Relaxed structures: TiMoAl6

In TiMoAl6, one Al atom in 18 (next to 8 Al, 3 Mo and 1 Ti) was replaced by Zn, Cd or Sn. All runs used one cell of 24 atoms, in which the atoms and the lattice relaxed.

TiMoAl6 (C2/m), relaxed in r2SCAN (VASP):
{"group": "C2/m", "cell": {"a": 9.231, "b": 3.775, "c": 7.622, "beta": 114.28}, "sites": [["Al", "4i", 0.0036, 0.5, 0.7516], ["Al", "4i", 0.2475, 0, 0.3735], ["Al", "4i", 0.2482, 0.5, 0.1248], ["Mo", "2c", 0, 0, 0.5], ["Ti", "2a", 0, 0, 0]]}

TiMoAl6 (C2/m), relaxed in PBEsol (VASP):
{"group": "C2/m", "cell": {"a": 9.232, "b": 3.771, "c": 7.609, "beta": 114.24}, "sites": [["Al", "4i", 0.0031, 0.5, 0.7514], ["Al", "4i", 0.2475, 0, 0.3736], ["Al", "4i", 0.2481, 0.5, 0.1248], ["Mo", "2c", 0, 0, 0.5], ["Ti", "2a", 0, 0, 0]]}

Zn substituting for Al (next to 8 Al, 3 Mo and 1 Ti) in TiMoAl6 (C2/m), 1 in 18, relaxed in r2SCAN (VASP):
24
Lattice="-4.6299 -5.6438 0.0124 -4.6299 5.6438 0.0124 3.0962 0 -6.9398" pbc="T T T"
Ti -6.153 0 -6.892
Al 0.383 0 -6.063
Al -4.251 -1.899 -6.044
Al -4.251 1.899 -6.044
Al -2.335 -3.762 -5.204
Al -2.325 0 -5.162
Al -2.335 3.762 -5.204
Al -0.41 -1.85 -4.309
Al -5.012 0 -4.328
Al -0.41 1.85 -4.309
Mo -3.106 -1.924 -3.463
Mo -7.677 0 -3.457
Mo -3.106 1.924 -3.463
Al -5.769 -1.874 -2.583
Zn -1.136 0 -2.574
Al -5.769 1.874 -2.583
Al -3.847 -3.787 -1.724
Al -3.791 0 -1.733
Al -3.847 3.787 -1.724
Al -1.91 -1.866 -0.896
Al -1.91 1.866 -0.896
Al -6.54 0 -0.843
Ti -4.629 -1.876 0.007
Ti -4.629 1.876 0.007

Zn substituting for Al (next to 8 Al, 3 Mo and 1 Ti) in TiMoAl6 (C2/m), 1 in 18, relaxed in PBEsol (VASP):
24
Lattice="-4.6287 -5.6344 0.009 -4.6287 5.6344 0.009 3.0905 0 -6.9264" pbc="T T T"
Ti -6.157 0 -6.885
Al 0.377 0 -6.055
Al -4.255 -1.898 -6.038
Al -4.255 1.898 -6.038
Al -2.334 -3.756 -5.198
Al -2.324 0 -5.152
Al -2.334 3.756 -5.198
Al -0.414 -1.845 -4.3
Al -5.013 0 -4.326
Al -0.414 1.845 -4.3
Mo -3.108 -1.924 -3.459
Mo -7.677 0 -3.457
Mo -3.108 1.924 -3.459
Al -5.77 -1.869 -2.583
Zn -1.14 0 -2.574
Al -5.77 1.869 -2.583
Al -3.853 -3.783 -1.724
Al -3.792 0 -1.735
Al -3.853 3.783 -1.724
Al -1.909 -1.861 -0.897
Al -1.909 1.861 -0.897
Al -6.537 0 -0.843
Ti -4.628 -1.873 0.004
Ti -4.628 1.873 0.004

Cd substituting for Al (next to 8 Al, 3 Mo and 1 Ti) in TiMoAl6 (C2/m), 1 in 18, relaxed in r2SCAN (VASP):
24
Lattice="-4.6628 -5.6775 0.0119 -4.6628 5.6775 0.0119 3.1175 0 -6.9751" pbc="T T T"
Ti -6.187 0 -6.9
Al -4.28 -1.885 -6.073
Al 0.381 0 -6.094
Al -4.28 1.885 -6.073
Al -2.348 -3.785 -5.229
Al -2.36 0 -5.209
Al -2.348 3.785 -5.229
Al -0.397 -1.901 -4.375
Al -0.397 1.901 -4.375
Al -5.053 0 -4.338
Mo -3.15 -1.959 -3.491
Mo -7.696 0 -3.485
Mo -3.15 1.959 -3.491
Al -5.81 -1.902 -2.601
Cd -1.15 0 -2.596
Al -5.81 1.902 -2.601
Al -3.844 -3.801 -1.721
Al -3.86 0 -1.744
Al -3.844 3.801 -1.721
Al -1.944 -1.912 -0.855
Al -6.584 0 -0.864
Al -1.944 1.912 -0.855
Ti -4.663 -1.89 0.008
Ti -4.663 1.89 0.008

Cd substituting for Al (next to 8 Al, 3 Mo and 1 Ti) in TiMoAl6 (C2/m), 1 in 18, relaxed in PBEsol (VASP):
24
Lattice="-4.6596 -5.6693 0.0084 -4.6596 5.6693 0.0084 3.11 0 -6.9575" pbc="T T T"
Ti -6.189 0 -6.89
Al -4.282 -1.883 -6.063
Al 0.374 0 -6.082
Al -4.282 1.883 -6.063
Al -2.347 -3.78 -5.221
Al -2.355 0 -5.194
Al -2.347 3.78 -5.221
Al -0.402 -1.896 -4.362
Al -0.402 1.896 -4.362
Al -5.049 0 -4.332
Mo -3.149 -1.963 -3.485
Mo -7.694 0 -3.484
Mo -3.149 1.963 -3.485
Al -5.807 -1.897 -2.599
Cd -1.154 0 -2.592
Al -5.807 1.897 -2.599
Al -3.854 -3.799 -1.721
Al -3.855 0 -1.745
Al -3.854 3.799 -1.721
Al -1.942 -1.909 -0.858
Al -6.577 0 -0.864
Al -1.942 1.909 -0.858
Ti -4.66 -1.886 0.004
Ti -4.66 1.886 0.004

Sn substituting for Al (next to 8 Al, 3 Mo and 1 Ti) in TiMoAl6 (C2/m), 1 in 18, relaxed in r2SCAN (VASP):
24
Lattice="-4.6407 -5.7286 0.0223 -4.6407 5.7286 0.0223 3.1182 0 -6.9872" pbc="T T T"
Ti -6.16 0 -6.932
Al -4.249 -1.883 -6.07
Al 0.378 0 -6.111
Al -4.249 1.883 -6.07
Al -2.381 0 -5.26
Al -2.322 -3.835 -5.229
Al -2.322 3.835 -5.229
Al -0.381 -1.95 -4.417
Al -0.381 1.95 -4.417
Al -5.031 0 -4.329
Mo -3.095 -1.979 -3.482
Mo -7.694 0 -3.453
Mo -3.095 1.979 -3.482
Al -5.76 -1.932 -2.586
Sn -1.145 0 -2.596
Al -5.76 1.932 -2.586
Al -3.764 -3.799 -1.684
Al -3.918 0 -1.739
Al -3.764 3.799 -1.684
Al -6.552 0 -0.852
Al -1.934 -1.952 -0.804
Al -1.934 1.952 -0.804
Ti -4.644 -1.915 0.022
Ti -4.644 1.915 0.022

Sn substituting for Al (next to 8 Al, 3 Mo and 1 Ti) in TiMoAl6 (C2/m), 1 in 18, relaxed in PBEsol (VASP):
24
Lattice="-4.6372 -5.7254 0.018 -4.6372 5.7254 0.018 3.1094 0 -6.9689" pbc="T T T"
Ti -6.163 0 -6.925
Al -4.249 -1.881 -6.06
Al 0.372 0 -6.099
Al -4.249 1.881 -6.06
Al -2.319 -3.837 -5.22
Al -2.378 0 -5.236
Al -2.319 3.837 -5.22
Al -0.385 -1.949 -4.407
Al -0.385 1.949 -4.407
Al -5.025 0 -4.32
Mo -3.094 -1.997 -3.477
Mo -7.693 0 -3.451
Mo -3.094 1.997 -3.477
Al -5.756 -1.93 -2.585
Sn -1.155 0 -2.596
Al -5.756 1.93 -2.585
Al -3.778 -3.802 -1.686
Al -3.909 0 -1.748
Al -3.778 3.802 -1.686
Al -6.546 0 -0.856
Al -1.935 -1.953 -0.806
Al -1.935 1.953 -0.806
Ti -4.64 -1.913 0.018
Ti -4.64 1.913 0.018
